Relaxed structures: NbV2S2Se4

In NbV2S2Se4, the spins of the V atoms were started parallel, alternating in sign from one plane of V to the next, or absent. Indices refer to the conventional cell of the ordered crystal (P3m1). The atoms, the lattice and the sizes of the moments relaxed in each state.

NbV2S2Se4 (started in P3m1), spins alternating (11-20) planes, relaxed in rev-vdW-DF2 (VASP) (doubtful: the cells may differ in a second way, such as a distortion that only some of them made, so their differences needn't come from the stated change):
{"group": "Cm", "cell": {"a": 5.741, "b": 3.315, "c": 18.595, "beta": 95.89}, "sites": [["Nb", "2a", 0.1115, 0, 0.0093], ["S", "2a", 0.4169, 0, 0.9246], ["S", "2a", 0.4732, 0, 0.0941], ["Se", "2a", 0.0291, 0, 0.7623], ["Se", "2a", 0.1926, 0, 0.2524], ["Se", "2a", 0.2496, 0, 0.424], ["Se", "2a", 0.4721, 0.5, 0.5907], ["V", "2a", 0.334, 0, 0.6765], ["V", "2a", 0.3876, 0.5, 0.3379]]}

NbV2S2Se4 (P3m1), no spin, relaxed in rev-vdW-DF2 (VASP):
{"group": "P3m1", "cell": {"a": 3.311, "c": 19.031}, "sites": [["Nb", "1a", 0, 0, 0.0009], ["S", "1b", "1/3", "2/3", 0.0832], ["S", "1b", "1/3", "2/3", 0.9182], ["Se", "1a", 0, 0, 0.593], ["Se", "1a", 0, 0, 0.7602], ["Se", "1b", "1/3", "2/3", 0.2631], ["Se", "1b", "1/3", "2/3", 0.4301], ["V", "1a", 0, 0, 0.3464], ["V", "1b", "1/3", "2/3", 0.6767]]}
